Relaxed structures: MgCdSSe

In MgCdSSe, one Se atom in 8 was replaced by As, Sb or Te. All runs used one cell of 32 atoms, in which the atoms and the lattice relaxed.

As substituting for Se in MgCdSSe (Pmc21), 1 in 8, spin-polarized, relaxed in HSE06:
32
Lattice="0 7.3009 6.8332 0 -7.3039 6.8364 8.2967 -0.0015 6.8348" pbc="T T T"
Se 0 2.382 2.6
Cd 0 -2.353 3.347
Mg 2.116 1.171 3.444
S 2.082 1.13 5.894
Se 0 -2.352 6.033
Se 4.151 -2.387 6.036
Se 0 4.932 5.988
Cd 0 -4.889 6.774
Cd 0 2.365 6.771
Cd 4.118 2.372 6.782
Mg 6.235 -1.153 6.908
Mg 2.079 -1.118 6.878
S 2.091 -1.173 9.344
S 6.213 -1.092 9.357
As 0 2.466 9.38
S 2.084 6.211 9.356
Se 4.268 -4.926 9.455
Se 4.029 2.377 9.453
Cd 0 -2.385 10.176
Cd 4.185 -2.377 10.21
Cd 4.112 4.925 10.208
Mg 6.181 1.169 10.279
Mg 2.039 1.013 10.403
S 6.215 1.129 12.728
S 6.22 -6.175 12.833
S 2.077 1.127 12.831
Se 4.145 -2.388 12.871
Cd 4.179 2.37 13.617
Mg 2.062 -1.154 13.742
Mg 6.218 -1.119 13.713
S 6.206 -1.175 16.179
Mg 6.257 1.012 17.238

As substituting for Se in MgCdSSe (Pmc21), 1 in 8, spin-polarized, relaxed in PBEsol:
32
Lattice="0 7.2496 6.808 0 -7.2468 6.805 8.2189 0.0014 6.8065" pbc="T T T"
Se 0 2.383 2.572
Cd 0 -2.357 3.326
Mg 2.101 1.176 3.428
S 2.058 1.137 5.871
Se 4.112 -2.378 5.996
Se 0 -2.34 5.986
Se 0 4.872 5.952
Cd 0 -4.845 6.739
Cd 0 2.343 6.771
Cd 4.078 2.357 6.754
Mg 6.18 -1.154 6.885
Mg 2.058 -1.107 6.851
S 2.076 -1.169 9.31
S 6.161 -1.084 9.329
As 0 2.446 9.344
S 2.058 6.164 9.331
Se 4.247 -4.867 9.396
Se 3.972 2.382 9.398
Cd 0 -2.359 10.133
Cd 4.148 -2.351 10.169
Mg 6.118 1.178 10.235
Cd 4.071 4.897 10.17
Mg 1.997 1.017 10.368
S 6.161 1.138 12.677
S 6.159 -6.119 12.793
Se 4.107 -2.376 12.803
S 2.06 1.129 12.795
Cd 4.141 2.358 13.56
Mg 2.039 -1.152 13.691
Mg 6.161 -1.106 13.657
S 6.143 -1.168 16.116
Mg 6.222 1.019 17.175

As substituting for Se in MgCdSSe (Pmc21), 1 in 8, spin-polarized, relaxed in r2SCAN:
32
Lattice="0 7.2945 6.8293 0 -7.2965 6.8314 8.2772 -0.001 6.8304" pbc="T T T"
Se 0 2.382 2.596
Cd 0 -2.365 3.341
Mg 2.109 1.174 3.442
S 2.075 1.128 5.888
Se 4.141 -2.384 6.032
Se 0 -2.347 6.027
Se 0 4.922 5.984
Cd 0 -4.88 6.766
Cd 0 2.363 6.784
Cd 4.108 2.371 6.777
Mg 6.222 -1.155 6.903
Mg 2.074 -1.117 6.873
S 2.087 -1.168 9.336
S 6.201 -1.086 9.35
S 2.076 6.209 9.349
Se 4.26 -4.918 9.448
Se 4.017 2.378 9.447
As 0 2.456 9.383
Cd 0 -2.383 10.17
Cd 4.177 -2.373 10.203
Cd 4.1 4.922 10.202
Mg 6.168 1.173 10.272
Mg 2.029 1.018 10.395
S 6.202 1.127 12.718
S 6.205 -6.172 12.823
S 2.073 1.123 12.822
Se 4.136 -2.385 12.862
Cd 4.169 2.37 13.607
Mg 2.056 -1.156 13.733
Mg 6.203 -1.118 13.704
S 6.19 -1.169 16.167
Mg 6.248 1.017 17.225

Sb substituting for Se in MgCdSSe (Pmc21), 1 in 8, spin-polarized, relaxed in HSE06:
32
Lattice="0 7.3296 6.8668 0 -7.3313 6.8686 8.3259 -0.0009 6.8677" pbc="T T T"
Se 0 2.407 2.595
Cd 0 -2.253 3.422
Mg 2.124 1.197 3.43
S 2.109 1.126 5.88
Se 0 4.979 5.974
Se 4.167 -2.398 6.069
Se 0 -2.335 6.107
Cd 0 2.381 6.671
Cd 0 -4.903 6.783
Cd 4.114 2.385 6.821
Mg 2.1 -1.106 6.918
Mg 6.26 -1.169 6.952
S 2.133 -1.208 9.388
S 6.221 -1.072 9.403
Sb 0 2.47 9.423
S 2.105 6.259 9.402
Se 4.287 -4.945 9.496
Se 4.038 2.386 9.495
Cd 0 -2.374 10.19
Cd 4.227 -2.405 10.273
Mg 6.202 1.197 10.297
Cd 4.099 4.926 10.272
Mg 2.151 0.936 10.518
S 6.217 1.125 12.747
S 6.224 -6.204 12.936
Se 4.159 -2.399 12.937
S 2.102 1.127 12.936
Cd 4.212 2.384 13.689
Mg 2.066 -1.17 13.819
Mg 6.226 -1.107 13.786
S 6.192 -1.209 16.256
Mg 6.175 0.935 17.386

Sb substituting for Se in MgCdSSe (Pmc21), 1 in 8, spin-polarized, relaxed in PBEsol:
32
Lattice="0 7.2793 6.8442 0 -7.2718 6.8363 8.2461 0.0037 6.8403" pbc="T T T"
Se 0 2.409 2.566
Cd 0 -2.248 3.406
Mg 2.114 1.209 3.407
S 2.088 1.135 5.851
Se 0 4.924 5.936
Se 4.127 -2.386 6.031
Se 0 -2.32 6.062
Cd 0 -4.855 6.749
Cd 0 2.361 6.659
Cd 4.07 2.373 6.796
Mg 6.204 -1.171 6.934
Mg 2.081 -1.09 6.89
Se 4.279 -4.885 9.439
S 2.119 -1.207 9.351
S 6.165 -1.06 9.377
Se 3.967 2.391 9.443
Sb 0 2.453 9.384
S 2.081 6.215 9.381
Cd 0 -2.345 10.143
Cd 4.191 -2.379 10.235
Mg 6.133 1.213 10.247
Cd 4.056 4.896 10.239
Mg 2.11 0.929 10.495
S 6.158 1.139 12.691
S 6.164 -6.143 12.906
Se 4.12 -2.383 12.871
S 2.082 1.132 12.91
Cd 4.176 2.377 13.636
Mg 6.166 -1.086 13.73
Mg 2.042 -1.167 13.774
S 6.128 -1.203 16.191
Mg 6.136 0.933 17.335

Sb substituting for Se in MgCdSSe (Pmc21), 1 in 8, spin-polarized, relaxed in r2SCAN:
32
Lattice="0 7.3231 6.863 0 -7.3238 6.8639 8.3112 -0.0004 6.8635" pbc="T T T"
Se 0 2.407 2.591
Cd 0 -2.262 3.42
Mg 2.118 1.201 3.426
S 2.105 1.124 5.873
Se 0 4.974 5.967
Se 4.16 -2.395 6.066
Se 0 -2.328 6.105
Cd 0 2.381 6.678
Cd 0 -4.894 6.775
Cd 4.105 2.385 6.817
Mg 6.251 -1.171 6.947
Mg 2.098 -1.105 6.914
S 2.134 -1.206 9.38
S 6.213 -1.067 9.396
Sb 0 2.459 9.424
S 2.098 6.257 9.395
Se 4.281 -4.939 9.49
Se 4.031 2.385 9.49
Cd 0 -2.37 10.18
Cd 4.224 -2.402 10.268
Mg 6.194 1.2 10.29
Cd 4.087 4.921 10.268
Mg 2.149 0.937 10.513
S 6.207 1.124 12.737
S 6.212 -6.199 12.93
Se 4.151 -2.395 12.93
S 2.099 1.124 12.929
Cd 4.206 2.385 13.681
Mg 2.061 -1.171 13.811
Mg 6.213 -1.106 13.777
S 6.177 -1.206 16.244
Mg 6.162 0.936 17.376

Te substituting for Se in MgCdSSe (Pmc21), 1 in 8, relaxed in HSE06:
32
Lattice="0 7.2654 6.8144 0 -7.27 6.8192 8.4459 -0.0023 6.8168" pbc="T T T"
Se 0 2.374 2.591
Cd 0 -2.241 3.404
Mg 2.104 1.154 3.431
S 2.127 1.127 5.886
Se 4.223 -2.363 6.028
Se 0 4.934 5.975
Se 0 -2.333 6.065
Cd 0 2.358 6.62
Cd 0 -4.912 6.732
Cd 4.202 2.353 6.761
Mg 6.337 -1.152 6.88
Mg 2.125 -1.123 6.878
S 2.148 -1.176 9.338
S 6.324 -1.119 9.338
S 2.122 6.149 9.336
Se 4.209 -4.912 9.426
Te 0 2.357 9.42
Se 4.237 2.356 9.424
Cd 0 -2.333 10.132
Cd 4.252 -2.375 10.18
Mg 6.342 1.152 10.248
Cd 4.194 4.893 10.178
Mg 2.234 1.048 10.346
S 6.319 1.125 12.703
S 6.316 -6.142 12.792
Se 4.223 -2.365 12.845
S 2.13 1.126 12.79
Cd 4.244 2.35 13.578
Mg 2.109 -1.154 13.697
Mg 6.321 -1.125 13.695
S 6.298 -1.178 16.154
Mg 6.212 1.046 17.162

Te substituting for Se in MgCdSSe (Pmc21), 1 in 8, relaxed in PBEsol:
32
Lattice="0 7.2082 6.781 0 -7.2116 6.7846 8.3881 -0.0017 6.7828" pbc="T T T"
Se 0 2.37 2.562
Cd 0 -2.223 3.389
Mg 2.089 1.155 3.412
S 2.113 1.131 5.862
Se 0 4.884 5.931
Se 4.194 -2.353 5.986
Se 0 -2.323 6.024
Cd 0 2.336 6.589
Cd 0 -4.872 6.695
Cd 4.171 2.334 6.727
Mg 2.111 -1.116 6.845
Mg 6.295 -1.151 6.851
S 2.135 -1.178 9.298
S 6.281 -1.119 9.302
S 2.107 6.091 9.3
Se 4.184 -4.861 9.365
Te 0 2.343 9.364
Se 4.204 2.349 9.363
Cd 4.225 -2.354 10.131
Cd 0 -2.31 10.078
Cd 4.163 4.856 10.129
Mg 6.299 1.154 10.195
Mg 2.221 1.041 10.303
S 6.275 1.129 12.644
S 6.273 -6.082 12.743
S 2.115 1.128 12.741
Se 4.194 -2.355 12.769
Cd 4.217 2.332 13.51
Mg 2.093 -1.153 13.633
Mg 6.277 -1.118 13.628
S 6.253 -1.18 16.081
Mg 6.167 1.04 17.086

Te substituting for Se in MgCdSSe (Pmc21), 1 in 8, relaxed in r2SCAN:
32
Lattice="0 7.2558 6.8079 0 -7.261 6.8135 8.4407 -0.0026 6.8107" pbc="T T T"
Se 0 2.371 2.589
Cd 0 -2.236 3.405
Mg 2.102 1.156 3.427
S 2.126 1.123 5.879
Se 4.221 -2.36 6.024
Se 0 4.931 5.967
Se 0 -2.329 6.066
Cd 0 2.356 6.611
Cd 0 -4.907 6.725
Cd 4.197 2.349 6.755
Mg 6.333 -1.154 6.873
Mg 2.125 -1.125 6.872
S 2.15 -1.174 9.329
S 6.321 -1.116 9.329
S 2.12 6.142 9.326
Se 4.205 -4.907 9.419
Te 0 2.354 9.411
Se 4.236 2.351 9.416
Cd 0 -2.328 10.118
Cd 4.253 -2.373 10.172
Mg 6.339 1.154 10.237
Cd 4.188 4.885 10.169
Mg 2.235 1.048 10.337
S 6.315 1.12 12.69
S 6.311 -6.136 12.782
Se 4.22 -2.362 12.835
S 2.13 1.123 12.779
Cd 4.244 2.346 13.566
Mg 2.107 -1.157 13.684
Mg 6.316 -1.128 13.683
S 6.291 -1.177 16.14
Mg 6.206 1.045 17.148
